Relaxed structures: Zn5S3SeTe

In Zn5S3SeTe, every Zn atom was replaced by Cd or Hg. Each began in the structure of Zn5S3SeTe, and the atoms and the lattice relaxed within its symmetry.

Zn5S3SeTe (Imm2), relaxed in r2SCAN:
{"group": "Imm2", "cell": {"a": 3.966, "b": 3.966, "c": 27.782}, "sites": [["S", "2b", 0, 0.5, 0.4427], ["S", "2b", 0, 0.5, 0.6551], ["S", "2b", 0, 0.5, 0.8505], ["Se", "2b", 0, 0.5, 0.2528], ["Te", "2b", 0, 0.5, 0.0489], ["Zn", "2a", 0, 0, 0.1085], ["Zn", "2a", 0, 0, 0.3043], ["Zn", "2a", 0, 0, 0.4892], ["Zn", "2a", 0, 0, 0.7014], ["Zn", "2a", 0, 0, 0.8966]]}

Zn5S3SeTe (Imm2), relaxed in PBEsol:
{"group": "Imm2", "cell": {"a": 3.939, "b": 3.939, "c": 27.622}, "sites": [["S", "2a", 0, 0, 0.0572], ["S", "2a", 0, 0, 0.6495], ["S", "2a", 0, 0, 0.845], ["Se", "2a", 0, 0, 0.2472], ["Te", "2a", 0, 0, 0.4511], ["Zn", "2b", 0, 0.5, 0.1034], ["Zn", "2b", 0, 0.5, 0.2987], ["Zn", "2b", 0, 0.5, 0.5109], ["Zn", "2b", 0, 0.5, 0.6956], ["Zn", "2b", 0, 0.5, 0.8914]]}

Cd5S3SeTe (Imm2), relaxed in r2SCAN:
{"group": "Imm2", "cell": {"a": 4.305, "b": 4.305, "c": 30.076}, "sites": [["Cd", "2b", 0, 0.5, 0.1034], ["Cd", "2b", 0, 0.5, 0.2985], ["Cd", "2b", 0, 0.5, 0.5103], ["Cd", "2b", 0, 0.5, 0.6959], ["Cd", "2b", 0, 0.5, 0.8919], ["S", "2a", 0, 0, 0.0571], ["S", "2a", 0, 0, 0.6495], ["S", "2a", 0, 0, 0.8451], ["Se", "2a", 0, 0, 0.2472], ["Te", "2a", 0, 0, 0.4511]]}

Cd5S3SeTe (Imm2), relaxed in PBEsol:
{"group": "Imm2", "cell": {"a": 4.261, "b": 4.261, "c": 29.852}, "sites": [["Cd", "2a", 0, 0, 0.1033], ["Cd", "2a", 0, 0, 0.2987], ["Cd", "2a", 0, 0, 0.5102], ["Cd", "2a", 0, 0, 0.6959], ["Cd", "2a", 0, 0, 0.892], ["S", "2b", 0, 0.5, 0.0569], ["S", "2b", 0, 0.5, 0.6495], ["S", "2b", 0, 0.5, 0.8452], ["Se", "2b", 0, 0.5, 0.2473], ["Te", "2b", 0, 0.5, 0.4511]]}

Hg5S3SeTe (Imm2), relaxed in r2SCAN:
{"group": "Imm2", "cell": {"a": 4.339, "b": 4.339, "c": 30.27}, "sites": [["Hg", "2b", 0, 0.5, 0.1076], ["Hg", "2b", 0, 0.5, 0.3041], ["Hg", "2b", 0, 0.5, 0.4902], ["Hg", "2b", 0, 0.5, 0.7013], ["Hg", "2b", 0, 0.5, 0.8968], ["S", "2a", 0, 0, 0.4432], ["S", "2a", 0, 0, 0.6546], ["S", "2a", 0, 0, 0.8506], ["Se", "2a", 0, 0, 0.2527], ["Te", "2a", 0, 0, 0.0489]]}

Hg5S3SeTe (Imm2), relaxed in PBEsol:
{"group": "Imm2", "cell": {"a": 4.294, "b": 4.294, "c": 30.102}, "sites": [["Hg", "2b", 0, 0.5, 0.1031], ["Hg", "2b", 0, 0.5, 0.2988], ["Hg", "2b", 0, 0.5, 0.5098], ["Hg", "2b", 0, 0.5, 0.6958], ["Hg", "2b", 0, 0.5, 0.8924], ["S", "2a", 0, 0, 0.0566], ["S", "2a", 0, 0, 0.6494], ["S", "2a", 0, 0, 0.8455], ["Se", "2a", 0, 0, 0.2474], ["Te", "2a", 0, 0, 0.4511]]}
